Relaxed structures: AgS2TaO7

In AgS2TaO7, every Ag atom was replaced by Na, Cu or Au. Each began in the structure of AgS2TaO7, and the atoms and the lattice relaxed within its symmetry.

NaS2TaO7 (Cmcm), relaxed in rev-vdW-DF2 (VASP):
{"group": "Cmcm", "cell": {"a": 11.123, "b": 7.531, "c": 7.21}, "sites": [["Na", "4a", 0, 0, 0], ["O", "4c", 0, 0.404, 0.75], ["O", "8g", 0.1381, 0.0479, 0.25], ["O", "16h", 0.1265, 0.3249, 0.0775], ["S", "8g", 0.191, 0.2299, 0.25], ["Ta", "4b", 0, 0.5, 0]]}

CuS2TaO7 (Cmcm), unstable to distortion according to a learned potential, relaxed in rev-vdW-DF2 (VASP) (doubtful: two programs disagree under rev-vdW-DF2):
{"group": "Cmcm", "cell": {"a": 11.075, "b": 7.314, "c": 7.136}, "sites": [["Cu", "4a", 0, 0, 0], ["O", "4c", 0, 0.4, 0.75], ["O", "8g", 0.1219, 0.0339, 0.25], ["O", "16h", 0.1289, 0.3214, 0.0769], ["S", "8g", 0.1875, 0.2161, 0.25], ["Ta", "4b", 0, 0.5, 0]]}

AuS2TaO7 (Cmcm), unstable to distortion according to a learned potential, relaxed in rev-vdW-DF2 (VASP):
{"group": "Cmcm", "cell": {"a": 10.638, "b": 7.966, "c": 7.211}, "sites": [["Au", "4a", 0, 0, 0], ["O", "4c", 0, 0.4107, 0.75], ["O", "8g", 0.1435, 0.073, 0.25], ["O", "16h", 0.134, 0.3372, 0.0784], ["S", "8g", 0.1998, 0.2487, 0.25], ["Ta", "4b", 0, 0.5, 0]]}

AuS2TaO7 (Cmcm), held on the lattice of AgS2TaO7, relaxed in r2SCAN+D3(BJ) (VASP):
{"group": "Cmcm", "cell": {"a": 10.805, "b": 7.695, "c": 7.167}, "sites": [["Au", "4a", 0, 0, 0], ["O", "4c", 0, 0.4071, 0.75], ["O", "8g", 0.1443, 0.064, 0.25], ["O", "16h", 0.1322, 0.3341, 0.0795], ["S", "8g", 0.1974, 0.2445, 0.25], ["Ta", "4b", 0, 0.5, 0]]}

AuS2TaO7 (Cmcm), held on the lattice of AgS2TaO7, relaxed in rev-vdW-DF2 (VASP):
{"group": "Cmcm", "cell": {"a": 10.917, "b": 7.706, "c": 7.212}, "sites": [["Au", "4a", 0, 0, 0], ["O", "4c", 0, 0.4075, 0.75], ["O", "8g", 0.1433, 0.0611, 0.25], ["O", "16h", 0.1317, 0.3333, 0.0784], ["S", "8g", 0.197, 0.2431, 0.25], ["Ta", "4b", 0, 0.5, 0]]}
